Crystal record: Fe7Mn3 (P3m1)

Fe7Mn3 was modelled from Fe7Co3 (P3m1; itself made from Fe by substitution) by replacing Co by Mn.

Method
r2SCAN: meta-GGA DFT (VASP), gave the structure
PBEsol: plane-wave DFT (Quantum ESPRESSO), relaxed for itself
MACE-MPA-0: machine-learned potential, relaxed for itself

Computing times, on virtual CPUs of a shared Intel Xeon server
Method | k-points | One run
r2SCAN (VASP) | 15×15×2 | not given
r2SCAN (GPAW) | 15×15×2 | 5 min on 8 CPUs
PBEsol (Quantum ESPRESSO) | 15×15×2 | not given
MACE-MPA-0 | n/a | under 1 s on 1 CPU
PBEsol+DMFT (w2dynamics) | 22×22×2 | not given
One run is the wall time to compute the 10-atom cell from scratch, at fixed geometry with those k-points, plus any analysis of its bands, orbitals and charges, which differs between methods. DMFT's k-points and times are for primitive cells, which can have fewer atoms, and one run covers its bands and all the iterations of its loop.

The properties listed below are for a state with no moment on Fe or Mn. The formation energy's elemental references include antiferromagnetic fcc Mn. The density of states is a broadened average over interpolated bands, and can be 20% or more from the value at the Fermi level itself. A review of the runs doubts the formation energy from r2SCAN (VASP), as a missing or small moment may come from starting with too little spin, or none.

Structure
The crystal is trigonal, P3m1 (No. 156), with a = 2.444 Å, c = 19.386 Å. Its sites are Fe 1c (2/3, 1/3, 0.1518), 1b (1/3, 2/3, 0.2513), 1c (2/3, 1/3, 0.3501), 1b (1/3, 2/3, 0.4496), 1b (1/3, 2/3, 0.6496), 1c (2/3, 1/3, 0.7492), 1b (1/3, 2/3, 0.8485); Mn 1b (1/3, 2/3, 0.0520), 1c (2/3, 1/3, 0.5498), 1c (2/3, 1/3, 0.9482).

Properties
Property | Method and value
Formation energy (eV/atom) | r2SCAN gives 0.603, PBEsol gives −0.023, MACE-MPA-0 gives 0.039
Volume per atom (Å³) | r2SCAN gives 10.03, PBEsol gives 9.94, MACE-MPA-0 gives 10.37
Bulk modulus (GPa) | MACE-MPA-0 gives 221
Density of states at E_F (states/eV per atom) | r2SCAN gives 1.19, PBEsol gives 1.20

It has no band gap in r2SCAN, and the states at the Fermi level are mainly Fe d and Mn d. The force field MEAM disagrees on the volume per atom, giving 11.94 Å³. Dynamical mean-field theory (PBEsol+DMFT in w2dynamics; U = 6.6 eV and J = 0.82 eV on Fe d; U = 6 eV and J = 0.76 eV on Mn d) describes the paramagnet at 600 K. Such results depend on U and J. The paramagnet is a Fermi liquid. It has a mass enhancement of 1.5 and no large unscreened d moment.

Stability
At 0 K, MACE-MPA-0 finds no imaginary vibration at the zone centre. In r2SCAN it is unstable against its elements.